Relaxed structures: Sb2O3

Biaxial strain was applied to Sb2O3 in the (001) plane. Positive strain is tensile. The atoms and the rest of the lattice relaxed, so that the only stress is the imposed one.

Sb2O3 (Fd-3m), -0.5% biaxial strain in the (001) plane, relaxed in r2SCAN+D3(BJ) (VASP):
{"group": "I4_1/amd", "origin": 2, "cell": {"a": 7.78, "c": 11.093}, "sites": [["O", "8e", 0, 0.25, 0.0622], ["O", "16g", 0.1891, 0.0609, 0.875], ["Sb", "16h", 0, 0.0155, 0.7587]]}

Sb2O3 (Fd-3m), -0.5% biaxial strain in the (001) plane, relaxed in rev-vdW-DF2 (VASP):
{"group": "I4_1/amd", "origin": 2, "cell": {"a": 7.81, "c": 11.138}, "sites": [["O", "8e", 0, 0.25, 0.065], ["O", "16g", 0.192, 0.058, 0.875], ["Sb", "16h", 0, 0.0139, 0.7579]]}

Sb2O3 (Fd-3m), +0.5% biaxial strain in the (001) plane, relaxed in r2SCAN+D3(BJ) (VASP):
{"group": "I4_1/amd", "origin": 2, "cell": {"a": 7.859, "c": 11.025}, "sites": [["O", "8e", 0, 0.25, 0.1861], ["O", "16g", 0.1871, 0.0629, 0.375], ["Sb", "16h", 0, 0.0181, 0.2581]]}

Sb2O3 (Fd-3m), +0.5% biaxial strain in the (001) plane, relaxed in rev-vdW-DF2 (VASP):
{"group": "I4_1/amd", "origin": 2, "cell": {"a": 7.888, "c": 11.065}, "sites": [["O", "8e", 0, 0.25, 0.1831], ["O", "16g", 0.1899, 0.0601, 0.375], ["Sb", "16h", 0, 0.0164, 0.2573]]}

Sb2O3 (Fd-3m), +1% biaxial strain in the (001) plane, relaxed in r2SCAN+D3(BJ) (VASP):
{"group": "I4_1/amd", "origin": 2, "cell": {"a": 7.898, "c": 10.993}, "sites": [["O", "8e", 0, 0.25, 0.1854], ["O", "16g", 0.1862, 0.0638, 0.375], ["Sb", "16h", 0, 0.0193, 0.2578]]}

Sb2O3 (Fd-3m), +1% biaxial strain in the (001) plane, relaxed in rev-vdW-DF2 (VASP):
{"group": "I4_1/amd", "origin": 2, "cell": {"a": 7.927, "c": 11.03}, "sites": [["O", "8e", 0, 0.25, 0.1822], ["O", "16g", 0.1889, 0.0611, 0.375], ["Sb", "16h", 0, 0.0177, 0.2569]]}

Sb2O3 (Fd-3m), +1% biaxial strain in the (001) plane, other dimensions held, relaxed in r2SCAN+D3(BJ) (VASP):
{"group": "I4_1/amd", "origin": 2, "cell": {"a": 7.898, "c": 11.058}, "sites": [["O", "8e", 0, 0.25, 0.1866], ["O", "16g", 0.1863, 0.0637, 0.375], ["Sb", "16h", 0, 0.0193, 0.2586]]}

Sb2O3 (Fd-3m), +1% biaxial strain in the (001) plane, other dimensions held, relaxed in rev-vdW-DF2 (VASP):
{"group": "I4_1/amd", "origin": 2, "cell": {"a": 7.927, "c": 11.1}, "sites": [["O", "8e", 0, 0.25, 0.1836], ["O", "16g", 0.1891, 0.0609, 0.375], ["Sb", "16h", 0, 0.0178, 0.2577]]}
